Relaxed structures: KMnCl3

One point defect at a time was put into KMnCl3: Cl vacancy (site 1 of 3); Cl vacancy (site 3 of 3); Mn vacancy. The perfect cell has 30 atoms. Its lattice was held, and the atoms relaxed.

KMnCl3 (P-1), spin-polarized, relaxed in r2SCAN:
{"group": "P-1", "cell": {"a": 5.926, "b": 7.545, "c": 8.134, "alpha": 99.62, "beta": 90.28, "gamma": 101.02}, "sites": [["Cl", "2i", 0.1533, 0.6256, 0.7283], ["Cl", "2i", 0.2566, 0.0374, 0.1223], ["Cl", "2i", 0.2641, 0.1166, 0.6418], ["K", "2i", 0.2074, 0.7371, 0.3703], ["Mn", "2i", 0.141, 0.926, 0.8351]]}

KMnCl3 (P-1), spin-polarized, relaxed in PBEsol:
{"group": "P-1", "cell": {"a": 6.016, "b": 7.636, "c": 7.979, "alpha": 79.54, "beta": 88.54, "gamma": 74.85}, "sites": [["Cl", "2i", 0.1299, 0.3613, 0.7311], ["Cl", "2i", 0.2641, 0.9536, 0.1208], ["Cl", "2i", 0.2683, 0.8781, 0.65], ["K", "2i", 0.1952, 0.2503, 0.3709], ["Mn", "2i", 0.1191, 0.0679, 0.842]]}

KMnCl3 (P-1), spin-polarized, relaxed in HSE06:
{"group": "P-1", "cell": {"a": 6.084, "b": 7.982, "c": 8.502, "alpha": 81.39, "beta": 89.35, "gamma": 72.65}, "sites": [["Cl", "2i", 0.0995, 0.3608, 0.7229], ["Cl", "2i", 0.2504, 0.9756, 0.1123], ["Cl", "2i", 0.2789, 0.883, 0.6499], ["K", "2i", 0.1784, 0.2426, 0.3806], ["Mn", "2i", 0.1257, 0.0731, 0.8365]]}

A neutral Cl vacancy (site 1 of 3) in KMnCl3 (P-1), 30-atom cell, spin-polarized, relaxed in r2SCAN (doubtful: the run may have ended in a false, metastable or unconverged electronic or spin state):
29
Lattice="-1.6215 -5.9932 8.0019 5.9586 1.1956 7.9918 -4.2308 8.9016 8.059" pbc="T T T"
Cl 1.414 -0.081 4.899
Mn 0.922 1.063 6.795
Cl 4.468 1.415 6.935
Cl -1.458 1.467 7.075
Cl 1.565 1.425 9.009
Mn 4.945 0.966 9.242
Mn -0.815 1.093 9.345
Cl 4.409 -1.119 10.071
Cl 0.136 6.391 10.233
Cl -1.293 -0.943 10.368
Cl 4.574 2.644 10.822
Cl -1.326 2.778 10.897
K -4.199 4.004 10.946
K 0.044 -3.655 10.956
K 1.685 3.819 11.062
K 4.338 0.19 12.953
K -1.641 0.474 13.092
Cl -4.511 1.539 13.149
K 0.057 7.671 13.122
Cl 1.411 1.28 13.227
Cl -4.333 5.297 13.817
Cl 1.634 5.077 13.94
Mn -4.933 3.249 14.681
Mn 1.108 2.997 14.789
Cl -1.334 2.931 15.1
Cl -4.434 2.789 16.974
Cl 1.543 2.528 17.092
Mn -0.877 2.459 17.403
Cl -1.273 4.168 18.931

A neutral Cl vacancy (site 1 of 3) in KMnCl3 (P-1), 30-atom cell, spin-polarized, relaxed in PBEsol:
29
Lattice="-1.7892 -5.9897 7.7956 6.1731 1.433 7.8827 -3.9105 8.7372 7.8856" pbc="T T T"
Cl 1.523 0.069 4.929
Mn 0.94 0.947 6.906
Cl 4.558 1.616 6.866
Cl -1.282 1.523 6.958
Cl 1.747 1.12 8.996
Mn 5.288 1.153 9.04
Mn -0.609 1.045 9.145
Cl 4.727 -0.859 9.933
Cl 0.697 6.503 9.907
Cl -1.252 -0.885 10.232
Cl 4.831 2.838 10.55
K -0.096 -3.675 10.567
Cl -1.147 2.793 10.581
K -4.113 3.779 10.749
K 1.86 3.769 10.775
K 4.621 0.517 12.748
K -1.454 0.655 12.841
K 0.542 7.778 12.783
Cl -4.425 1.41 12.881
Cl 1.606 1.394 13.03
Cl -4.329 5.092 13.585
Cl 1.852 5.103 13.584
Mn -4.977 3.069 14.389
Mn 1.19 3.132 14.499
Cl -1.161 3.117 14.777
Cl -4.238 2.562 16.548
Cl 1.872 2.676 16.684
Mn -0.467 2.565 16.942
Cl -1.009 4.203 18.469

A neutral Cl vacancy (site 1 of 3) in KMnCl3 (P-1), 30-atom cell, spin-polarized, relaxed in HSE06:
29
Lattice="-2.0448 -6.3421 8.4426 6.1872 1.5263 8.3586 -3.8246 8.8486 8.3812" pbc="T T T"
Cl 1.513 -0.071 5.172
Mn 1.069 1.029 7.121
Cl 4.652 1.56 7.342
Cl -1.406 1.097 7.548
Cl 1.599 1.476 9.38
Mn 5.205 1.206 9.666
Mn -0.74 0.944 9.838
Cl 4.781 -0.862 10.614
Cl 0.891 6.645 10.653
Cl -1.066 -1.047 11.034
Cl 4.728 2.895 11.232
Cl -1.332 2.679 11.339
K -0.447 -4.013 11.599
K 1.706 3.795 11.58
K 4.609 0.486 13.487
K 0.717 7.949 13.548
K -1.464 0.499 13.67
Cl -4.48 1.218 13.853
Cl 1.585 1.365 13.893
Cl -4.57 4.962 14.422
Cl 1.655 5.118 14.464
Mn -5.025 2.915 15.391
Mn 1.205 3.08 15.463
Cl -1.221 2.808 15.876
Cl -4.448 2.54 17.698
Cl 1.7 2.705 17.79
Mn -0.694 2.383 18.19
Cl -1.21 4.054 19.755
K 1.849 5.163 19.919

A neutral Cl vacancy (site 3 of 3) in KMnCl3 (P-1), 30-atom cell, spin-polarized, relaxed in r2SCAN (doubtful: the run may have ended in a false, metastable or unconverged electronic or spin state):
29
Lattice="-1.6215 -5.9932 8.0019 5.9586 1.1956 7.9918 -4.2308 8.9016 8.059" pbc="T T T"
Cl 1.402 -0.017 5.163
Mn 1.063 1.675 6.735
Cl 4.452 1.302 7.028
Cl -1.357 1.566 7.07
Cl 1.516 1.183 9.041
Mn 4.976 0.884 9.332
Mn -0.921 1.041 9.359
Cl 0.066 6.374 10.107
Cl -1.45 -1.026 10.235
Cl 4.429 -1.155 10.254
K 1.709 3.873 10.81
Cl 4.557 2.575 10.896
K 0.069 -3.633 10.993
Cl -1.269 2.678 10.986
K -4.211 3.895 10.975
K 0.06 7.644 13.018
K 4.314 0.231 13.096
K -1.716 0.265 13.133
Cl -4.526 1.534 13.178
Cl 1.762 5.085 13.611
Cl 0.005 -2.241 13.882
Cl -4.412 5.283 13.859
Mn -4.943 3.221 14.732
Mn 0.951 3.427 14.916
Cl -1.385 2.85 14.996
Cl 1.562 2.454 16.988
Cl -4.431 2.776 17.027
Mn -0.844 2.42 17.279
Cl -1.28 4.086 18.87

A neutral Cl vacancy (site 3 of 3) in KMnCl3 (P-1), 30-atom cell, spin-polarized, relaxed in PBEsol:
29
Lattice="-1.7892 -5.9897 7.7956 6.1731 1.433 7.8827 -3.9105 8.7372 7.8856" pbc="T T T"
K -1.414 -0.937 4.942
Cl 1.531 0.023 5.161
Mn 1.033 1.659 6.717
Cl 4.598 1.515 6.935
Cl -1.315 1.507 6.973
Cl 1.701 1.147 8.906
Mn 5.329 1.128 9.119
Mn -0.654 1.048 9.165
Cl 0.575 6.527 9.795
Cl 4.756 -0.866 10.043
Cl -1.282 -0.939 10.078
K 1.887 3.901 10.478
Cl 4.811 2.789 10.645
Cl -1.094 2.702 10.711
K -0.052 -3.648 10.814
K 0.562 7.705 12.721
K -1.54 0.376 12.909
Cl -4.428 1.351 12.934
Cl 1.939 4.99 13.309
Cl -4.352 5.023 13.548
Cl -0.172 -2.277 13.7
Mn -4.944 3.021 14.438
Cl -1.199 3.036 14.644
Mn 1.033 3.535 14.728
Cl -4.213 2.622 16.619
Cl 1.851 2.57 16.608
Mn -0.492 2.564 16.815
Cl -1.013 4.131 18.447
K 2.021 5.093 18.596

A neutral Cl vacancy (site 3 of 3) in KMnCl3 (P-1), 30-atom cell, spin-polarized, relaxed in HSE06:
29
Lattice="-2.0448 -6.3421 8.4426 6.1872 1.5263 8.3586 -3.8246 8.8486 8.3812" pbc="T T T"
K -1.532 -0.998 5.272
Cl 1.528 0.016 5.481
Cl -0.826 -3.909 6.078
Mn 1.073 1.701 7.062
Cl 4.663 1.451 7.443
Cl -1.315 1.347 7.495
Cl 1.619 1.317 9.385
Mn -0.784 0.953 9.807
Mn 5.266 1.142 9.76
Cl 0.817 6.614 10.612
Cl -1.182 -1.094 10.814
Cl 4.842 -0.888 10.785
Cl 4.755 2.826 11.329
Cl -1.268 2.619 11.396
K 1.751 3.821 11.441
K -0.386 -3.969 11.649
K 0.728 7.932 13.501
K -1.505 0.261 13.676
Cl -4.491 1.202 13.88
Cl 1.813 5.112 14.231
Cl -0.52 -2.582 14.539
Mn -5.024 2.88 15.441
Mn 1.032 3.36 15.454
Cl -1.271 2.661 15.797
Cl 1.698 2.646 17.686
Cl -4.422 2.539 17.751
Mn -0.67 2.313 18.105
Cl -1.195 3.983 19.695
K 1.849 5.059 19.943

A neutral Mn vacancy in KMnCl3 (P-1), 30-atom cell, spin-polarized, relaxed in r2SCAN:
29
Lattice="-1.6215 -5.9932 8.0019 5.9586 1.1956 7.9918 -4.2308 8.9016 8.059" pbc="T T T"
Mn -0.129 -0.352 2.052
Cl 1.116 -0.657 3.919
Cl -0.61 -3.615 5.727
Cl -0.931 1.025 7.514
Cl 4.716 1.152 8.04
Cl 0.676 -1.067 9.499
K 1.961 3.858 9.634
Mn -0.876 0.49 9.652
Cl 4.827 -1.149 10.295
Cl -1.092 2.588 10.438
Cl 4.664 2.617 11.044
Cl -2.144 -0.565 11.156
K -3.999 3.745 11.21
K -0.04 -3.196 11.794
K 0.144 7.638 12.419
Cl 1.623 4.992 12.66
K 4.023 0.266 13.237
Cl 1.129 1.234 13.167
Cl -4.594 1.492 13.525
Mn 0.851 3.337 14.065
K -1.656 0.138 14.215
Cl 0.186 -2.207 14.62
Cl -1.53 3.54 14.596
Mn -5.031 3.309 14.903
Cl 1.443 3.445 16.403
Mn -0.928 3.136 16.903
Cl -4.016 3.439 17.077
Cl -1.228 0.85 17.34
Cl -1.159 4.358 18.886

A neutral Mn vacancy in KMnCl3 (P-1), 30-atom cell, spin-polarized, relaxed in PBEsol:
29
Lattice="-1.7892 -5.9897 7.7956 6.1731 1.433 7.8827 -3.9105 8.7372 7.8856" pbc="T T T"
Mn -0.086 -0.29 2.037
Cl -1.219 1.474 3.024
Cl 1.167 -0.588 3.875
Cl -0.875 -3.65 5.615
Cl -0.742 1.215 7.434
Cl 4.902 1.447 7.988
Cl 0.623 -1.126 9.205
K 2.124 3.764 9.413
Mn -0.819 0.485 9.485
Cl 5.055 -0.804 10.221
Cl -1.01 2.492 10.422
Cl -2.117 -0.605 10.895
K -3.978 3.598 10.934
K -0.134 -3.187 11.474
K 0.615 7.715 12.113
Cl 1.77 4.958 12.359
Cl 1.421 1.271 12.996
K 4.407 0.654 13.135
Cl -4.516 1.372 13.214
K -1.44 0.268 13.835
Mn 1.028 3.365 13.795
Cl 0.074 -2.232 14.258
Cl -1.281 3.576 14.293
Mn -4.95 3.137 14.607
Cl 1.843 3.515 16.005
Mn -0.443 3.126 16.441
Cl -3.843 3.225 16.674
Cl -0.797 0.898 16.903
Cl -0.882 4.363 18.329
